Trigonal TiTa2NbCo8 from first principles

The starting structure is that of TaCo2 (Fd-3m), with 1/4 of the Ta replaced by Nb and 1/4 of the Ta replaced by Ti in one ordered arrangement.

We optimised the atoms and lattice with plane-wave PBEsol, keeping the symmetry. We then ran r2SCAN+rVV10 on the result. For comparison we relaxed it with the machine-learned potential MACE-MPA-0.

Computing times, on virtual CPUs of a shared Intel Xeon (Granite Rapids) server
Method | k-points | One run
PBEsol | 8×8×8 | 99 s on 16 CPUs
r2SCAN+rVV10 | 8×8×8 | 6.5 min on 6 CPUs
MACE-MPA-0 | n/a | under 1 s on 1 CPU
One run is the wall time to compute the 12-atom cell from scratch, at fixed geometry with those k-points, plus any analysis of its bands, orbitals and charges, which differs between methods.

The spins were started parallel, and another order may lie lower. The k-mesh alone can make changes of about 3% in the density of states, so its trend here is hardly resolved.

Property | PBEsol | MACE-MPA-0 | r2SCAN+rVV10
Formation energy (eV/atom) | −0.269 | −0.228 | n/a
Spin moment per atom (μB) | 0.11 | n/a | 0.92
Volume per atom (Å³) | 12.10 | 12.69 | n/a
Bulk modulus (GPa) | n/a | 223 | n/a

It has no band gap in PBEsol, and the states at the Fermi level are mainly Co d.

At 0 K, MACE-MPA-0 finds no imaginary vibration in a supercell of 48 atoms.

The crystal is trigonal (R3m). Its primitive cell in fractional coordinates:
a, b, c = 4.682, 4.682, 8.111 Å; α, β, γ = 90°, 106.78°, 120°
Ti 0.2573 0.1287 0.386
Co 0.1241 0.062 0.6894
Co 0.6274 0.5653 0.6894
Co 0.6249 0.3125 0.9374
Co 0.6274 0.062 0.6894
Co 0.1279 0.564 0.1861
Co 0.6221 0.0582 0.1861
Co 0.6245 0.8122 0.4367
Co 0.6221 0.564 0.1861
Nb 0.9919 0.4959 0.4878
Ta 0.2437 0.6219 0.8656
Ta 0.0066 0.0033 0.0099